Relaxed structures: BiRhBr6

In BiRhBr6, every Br atom was replaced by Cl or I. Each began in the structure of BiRhBr6, and the atoms and the lattice relaxed within its symmetry.

BiRhBr6 (C2), relaxed in HSE06+D3(BJ) (our DFT code):
{"group": "C2", "cell": {"a": 6.713, "b": 11.655, "c": 6.469, "beta": 110.15}, "sites": [["Bi", "2a", 0, 0.9992, 0], ["Br", "4c", 0.2209, 0.6724, 0.7624], ["Br", "4c", 0.2219, 0.5169, 0.2471], ["Br", "4c", 0.2342, 0.8116, 0.2514], ["Rh", "2a", 0, 0.667, 0]]}

BiRhBr6 (C2), relaxed in LDA (SIESTA):
{"group": "C2", "cell": {"a": 6.612, "b": 11.49, "c": 6.194, "beta": 110.58}, "sites": [["Bi", "2a", 0, 0.9982, 0], ["Br", "4c", 0.2196, 0.5151, 0.2608], ["Br", "4c", 0.2213, 0.6767, 0.7532], ["Br", "4c", 0.2443, 0.8096, 0.2665], ["Rh", "2a", 0, 0.6671, 0]]}

BiRhCl6 (C2), relaxed in rVV10 (our DFT code):
{"group": "C2", "cell": {"a": 6.58, "b": 11.405, "c": 6.131, "beta": 111.09}, "sites": [["Bi", "2a", 0, 0.9989, 0], ["Cl", "4c", 0.218, 0.6711, 0.7615], ["Cl", "4c", 0.2248, 0.5187, 0.2504], ["Cl", "4c", 0.2317, 0.8112, 0.2553], ["Rh", "2a", 0, 0.667, 0]]}

BiRhCl6 (C2), relaxed in HSE06+D3(BJ) (our DFT code):
{"group": "C2", "cell": {"a": 6.451, "b": 11.215, "c": 6.124, "beta": 110.79}, "sites": [["Bi", "2a", 0, 0.9989, 0], ["Cl", "4c", 0.2178, 0.6706, 0.7662], ["Cl", "4c", 0.2231, 0.5198, 0.2445], ["Cl", "4c", 0.2291, 0.8105, 0.2483], ["Rh", "2a", 0, 0.6671, 0]]}

BiRhI6 (C2), relaxed in rVV10 (our DFT code):
{"group": "C2", "cell": {"a": 7.35, "b": 12.704, "c": 7.051, "beta": 109.85}, "sites": [["Bi", "2a", 0, 0.9997, 0], ["I", "4c", 0.2219, 0.5147, 0.2507], ["I", "4c", 0.2231, 0.6731, 0.7588], ["I", "4c", 0.2372, 0.8128, 0.2562], ["Rh", "2a", 0, 0.6668, 0]]}

BiRhI6 (C2), relaxed in HSE06+D3(BJ) (our DFT code):
{"group": "C2", "cell": {"a": 7.129, "b": 12.361, "c": 6.924, "beta": 109.73}, "sites": [["Bi", "2a", 0, 0.9996, 0], ["I", "4c", 0.2211, 0.5148, 0.249], ["I", "4c", 0.2233, 0.6736, 0.7602], ["I", "4c", 0.2379, 0.8124, 0.2533], ["Rh", "2a", 0, 0.6668, 0]]}

BiRhI6 (C2), relaxed in LDA (SIESTA):
{"group": "C2", "cell": {"a": 7.074, "b": 12.257, "c": 6.729, "beta": 109.93}, "sites": [["Bi", "2a", 0, 0.9992, 0], ["I", "4c", 0.2185, 0.5135, 0.2577], ["I", "4c", 0.2231, 0.6765, 0.7537], ["I", "4c", 0.245, 0.8109, 0.2614], ["Rh", "2a", 0, 0.6668, 0]]}

BiRhCl6 (C2), held on the lattice of BiRhBr6, relaxed in r2SCAN+D3(BJ) (our DFT code):
{"group": "C2", "cell": {"a": 6.813, "b": 11.815, "c": 6.577, "beta": 109.88}, "sites": [["Bi", "2a", 0, 0.0003, 0], ["Cl", "4c", 0.2057, 0.8111, 0.2215], ["Cl", "4c", 0.2138, 0.6621, 0.7819], ["Cl", "4c", 0.2217, 0.5272, 0.2212], ["Rh", "2a", 0, 0.6669, 0]]}

BiRhCl6 (C2), held on the lattice of BiRhBr6, relaxed in rVV10 (our DFT code):
{"group": "C2", "cell": {"a": 6.877, "b": 11.901, "c": 6.523, "beta": 110.33}, "sites": [["Bi", "2a", 0, 0.0004, 0], ["Cl", "4c", 0.21, 0.8114, 0.2292], ["Cl", "4c", 0.2126, 0.6631, 0.7752], ["Cl", "4c", 0.224, 0.5259, 0.2285], ["Rh", "2a", 0, 0.6669, 0]]}

BiRhCl6 (C2), held on the lattice of BiRhBr6, relaxed in HSE06+D3(BJ) (our DFT code):
{"group": "C2", "cell": {"a": 6.712, "b": 11.655, "c": 6.471, "beta": 110.12}, "sites": [["Bi", "2a", 0, 0, 0], ["Cl", "4c", 0.2102, 0.8108, 0.2261], ["Cl", "4c", 0.2142, 0.6638, 0.7794], ["Cl", "4c", 0.2221, 0.5259, 0.2253], ["Rh", "2a", 0, 0.6669, 0]]}
